Relaxed structures: Mg14NbGa

One point defect at a time was put into Mg14NbGa: Mg vacancy (next to 12 Mg); O interstitial. The perfect cell has 32 atoms. Its lattice was held, and the atoms relaxed.

Mg14NbGa (P-6m2), relaxed in r2SCAN (VASP):
{"group": "P-6m2", "cell": {"a": 6.249, "c": 9.985}, "sites": [["Ga", "1b", 0, 0, 0.5], ["Mg", "2h", "1/3", "2/3", 0.2454], ["Mg", "3j", 0.5028, 0.0057, 0], ["Mg", "3k", 0.0023, 0.5012, 0.5], ["Mg", "6n", 0.3185, 0.1593, 0.2514], ["Nb", "1a", 0, 0, 0]]}

Mg14NbGa (P-6m2), relaxed in PBEsol (VASP):
{"group": "P-6m2", "cell": {"a": 6.25, "c": 9.964}, "sites": [["Ga", "1b", 0, 0, 0.5], ["Mg", "2i", "2/3", "1/3", 0.2472], ["Mg", "3j", 0.0044, 0.5022, 0], ["Mg", "3k", 0.5007, 0.0013, 0.5], ["Mg", "6n", 0.1591, 0.3183, 0.25], ["Nb", "1a", 0, 0, 0]]}

A neutral Mg vacancy (next to 12 Mg) in Mg14NbGa (P-6m2), 32-atom cell, relaxed in r2SCAN (VASP):
{"group": "P3m1", "cell": {"a": 6.249, "c": 19.971}, "sites": [["Ga", "1b", "1/3", "2/3", 0.2489], ["Ga", "1b", "1/3", "2/3", 0.75], ["Mg", "1a", 0, 0, 0.3759], ["Mg", "1a", 0, 0, 0.6222], ["Mg", "1a", 0, 0, 0.8813], ["Mg", "3d", 0.0134, 0.5067, 0.8759], ["Mg", "3d", 0.0142, 0.5071, 0.3732], ["Mg", "3d", 0.015, 0.5075, 0.6257], ["Mg", "3d", 0.0194, 0.5097, 0.1237], ["Mg", "3d", 0.3271, 0.1635, 0.2474], ["Mg", "3d", 0.3305, 0.1652, 0.7508], ["Mg", "3d", 0.3331, 0.1666, 0.004], ["Mg", "3d", 0.3392, 0.1696, 0.4992], ["Nb", "1b", "1/3", "2/3", 0.4998], ["Nb", "1b", "1/3", "2/3", 0.9987]]}

A neutral Mg vacancy (next to 12 Mg) in Mg14NbGa (P-6m2), 32-atom cell, relaxed in PBEsol (VASP):
{"group": "P3m1", "cell": {"a": 6.25, "c": 19.927}, "sites": [["Ga", "1b", "1/3", "2/3", 0.2489], ["Ga", "1b", "1/3", "2/3", 0.7502], ["Mg", "1a", 0, 0, 0.3749], ["Mg", "1a", 0, 0, 0.6232], ["Mg", "1a", 0, 0, 0.8804], ["Mg", "3d", 0.0134, 0.5067, 0.8767], ["Mg", "3d", 0.0144, 0.5072, 0.3739], ["Mg", "3d", 0.0151, 0.5076, 0.625], ["Mg", "3d", 0.0194, 0.5097, 0.1233], ["Mg", "3d", 0.3273, 0.1636, 0.247], ["Mg", "3d", 0.3314, 0.1657, 0.7509], ["Mg", "3d", 0.3316, 0.1658, 0.0042], ["Mg", "3d", 0.3379, 0.1689, 0.4992], ["Nb", "1b", "1/3", "2/3", 0.4999], ["Nb", "1b", "1/3", "2/3", 0.9989]]}

A neutral O interstitial in Mg14NbGa (P-6m2), 32-atom cell, relaxed in r2SCAN (VASP):
{"group": "P3m1", "cell": {"a": 6.249, "c": 19.971}, "sites": [["Ga", "1c", "2/3", "1/3", 0.2492], ["Ga", "1c", "2/3", "1/3", 0.7489], ["Mg", "1b", "1/3", "2/3", 0.1232], ["Mg", "1b", "1/3", "2/3", 0.3826], ["Mg", "1b", "1/3", "2/3", 0.6239], ["Mg", "1b", "1/3", "2/3", 0.8768], ["Mg", "3d", 0.1633, 0.3266, 0.5017], ["Mg", "3d", 0.164, 0.328, 0.9998], ["Mg", "3d", 0.1642, 0.3284, 0.2513], ["Mg", "3d", 0.1675, 0.335, 0.7498], ["Mg", "3d", 0.3423, 0.1712, 0.3726], ["Mg", "3d", 0.3466, 0.1733, 0.1253], ["Mg", "3d", 0.3482, 0.1741, 0.874], ["Mg", "3d", 0.3483, 0.1741, 0.6251], ["Nb", "1c", "2/3", "1/3", 0.4959], ["Nb", "1c", "2/3", "1/3", 0.9998], ["O", "1a", 0, 0, 0.3157]]}

A neutral O interstitial in Mg14NbGa (P-6m2), 32-atom cell, relaxed in PBEsol (VASP):
{"group": "P3m1", "cell": {"a": 6.25, "c": 19.927}, "sites": [["Ga", "1c", "2/3", "1/3", 0.2495], ["Ga", "1c", "2/3", "1/3", 0.7489], ["Mg", "1b", "1/3", "2/3", 0.124], ["Mg", "1b", "1/3", "2/3", 0.381], ["Mg", "1b", "1/3", "2/3", 0.6245], ["Mg", "1b", "1/3", "2/3", 0.876], ["Mg", "3d", 0.164, 0.328, 0.5014], ["Mg", "3d", 0.1641, 0.3283, 0.2511], ["Mg", "3d", 0.1646, 0.3291, 0.9998], ["Mg", "3d", 0.1671, 0.3341, 0.7499], ["Mg", "3d", 0.3432, 0.1716, 0.3736], ["Mg", "3d", 0.3469, 0.1734, 0.1246], ["Mg", "3d", 0.3486, 0.1743, 0.8747], ["Mg", "3d", 0.3487, 0.1744, 0.6245], ["Nb", "1c", "2/3", "1/3", 0.4964], ["Nb", "1c", "2/3", "1/3", 0.9998], ["O", "1a", 0, 0, 0.3162]]}
